Crystal record: Ag2ScTlS4 (I-4)

Ag2ScTlS4 was derived from AgInS2 (I-42d) by replacing 50% of the In by Tl in an ordered pattern, then replacing In by Sc.

Method
Structure relaxed by r2SCAN in the program VASP. Also run on that structure: the hybrid HSE06 (VASP). Relaxed separately: PBEsol (VASP) and the machine-learned potential PET-OMat-S.

Computing times, on virtual CPUs of a shared Intel Xeon server
Method | k-points | One run
r2SCAN (VASP) | 8×8×8 | 4.3 min on 6 CPUs
PBEsol (VASP) | 8×8×8 | 3.1 min on 2 CPUs
OFR2 (VASP) | 8×8×8 | 3.3 min on 2 CPUs
HSE06 (VASP) | 5×5×5 | 44 min on 16 CPUs
PET-OMat-S | n/a | under 1 s on 1 CPU
One run is the wall time to compute the 8-atom cell from scratch, at fixed geometry with those k-points, plus any analysis of its bands, orbitals and charges, which differs between methods.

Spin-orbit coupling is left out of the properties listed below, though the crystal holds Tl. The formation energy's elemental references include the S8 molecule.

Structure
Tetragonal, I-4 (No. 82), with a = 5.869 Å, c = 11.568 Å
S 8g (0.243, 0.243, 0.3785)
Ag 2c (0, 1/2, 1/4), 2a (0, 0, 0)
Tl 2d (1/2, 0, 1/4)
Sc 2b (0, 0, 1/2)

Sc has 4 S at 2.46 Å; Tl has 4 S at 2.55 Å; Ag has 4 S at 2.55 Å.

Stability
At 0 K, PET-OMat-S finds no imaginary vibration in a supercell of 64 atoms.

Properties
Property | r2SCAN | HSE06 | PBEsol | PET-OMat-S
Band gap (eV) | 1.16 | 1.88 | 0.82 | n/a
Formation energy (eV/atom) | −0.750 | n/a | −0.611 | −0.626
Volume per atom (Å³) | 24.90 | n/a | 24.03 | 25.41
Bulk modulus (GPa) | n/a | n/a | n/a | 51
Harmonic-mean electron mass (m_e) | 0.374 | n/a | 0.305 | n/a
Harmonic-mean hole mass (m_e) | 1.95 | n/a | 1.81 | n/a

In r2SCAN the gap is indirect; the valence edge is mainly Ag d and S p; the conduction edge is mainly S p, Tl s and S s.